K4SnPbSe2Te2 (Pm)

This crystal was built from K2PbSeTe (P21/m) by replacing 50% of the Pb by Sn in an ordered pattern.

How was it computed?
We optimised the atoms and lattice with plane-wave r2SCAN in our DFT code, keeping the symmetry. We then ran the hybrid HSE06 (our DFT code) and the hybrid DSH+SOC (our DFT code) on the result. For comparison we relaxed it with PBEsol (our DFT code).

Computing times, on virtual CPUs of a shared AMD EPYC server
Method | k-points | One run
r2SCAN (our DFT code) | 3×6×3 | 2 min on 1 CPU
PBEsol (our DFT code) | 3×6×3 | 58 s on 1 CPU
r2SCAN+D3(BJ) (GPAW) | 3×6×3 | not given
TM (VASP) | 3×6×3 | not given
HSE06 (our DFT code) | 2×3×2 | 1.7 min on 1 CPU
DSH+SOC (our DFT code) | 2×3×2 | 5.1 min on 4 CPUs
One run is the wall time to compute the 10-atom cell from scratch, at fixed geometry with those k-points, plus any analysis of its bands, orbitals and charges, which differs between methods. One run of DSH+SOC (our DFT code) leaves out the run for its permittivity.

DSH is the doubly screened hybrid on PBE, with full exact exchange at short range, a share 1/ε∞ at long range, and a range that follows from the valence electrons' density. By the cell's electronic permittivity in r2SCAN, 1/ε∞ is 18.9%.

Where are the atoms?
The crystal is monoclinic (Pm). Its primitive cell in fractional coordinates:
a, b, c = 9.303, 4.525, 9.855 Å; α, β, γ = 90°, 102.71°, 90°
K 0.1373 0.75 0.4006
K 0.8604 0.25 0.61
K 0.2991 0.75 0.8914
K 0.7062 0.25 0.1026
Se 0.7775 0.75 0.349
Se 0.2105 0.25 0.6514
Te 0.6563 0.75 0.8171
Te 0.3544 0.25 0.1858
Sn 0.5055 0.75 0.3665
Pb 0.4928 0.25 0.6255

What is known of its stability?
At 0 K, r2SCAN finds no imaginary vibration at the zone centre.

What does the calculation predict?
Band gap (eV): r2SCAN gives 1.21, HSE06 gives 1.43, PBEsol gives 0.95, DSH+SOC gives 1.69
Formation energy (eV/atom): r2SCAN gives −0.992, PBEsol gives −0.810
Volume per atom (Å³): r2SCAN gives 40.47, PBEsol gives 39.20
Mean static permittivity: r2SCAN gives 10.1
Bulk modulus (GPa): PBEsol gives 14
Harmonic-mean electron mass (m_e): r2SCAN gives 0.380, PBEsol gives 0.349
Harmonic-mean hole mass (m_e): r2SCAN gives 0.59, PBEsol gives 0.51
Long-wavelength refractive index: r2SCAN gives 2.30
Shear modulus (GPa): PBEsol gives 6
Debye temperature from elasticity (K): PBEsol gives 127

In r2SCAN the gap is indirect.